Relaxed structures: MnNi3

In MnNi3, every Mn atom was replaced by Fe or Pt. Each began in the structure of MnNi3, and the atoms and the lattice relaxed within its symmetry.

PtNi3 (Pm-3m), held on the lattice of MnNi3, spin-polarized, relaxed in PBE (VASP):
{"group": "Pm-3m", "cell": {"a": 3.566}, "sites": [["Ni", "3c", 0, 0.5, 0.5], ["Pt", "1a", 0, 0, 0]]}
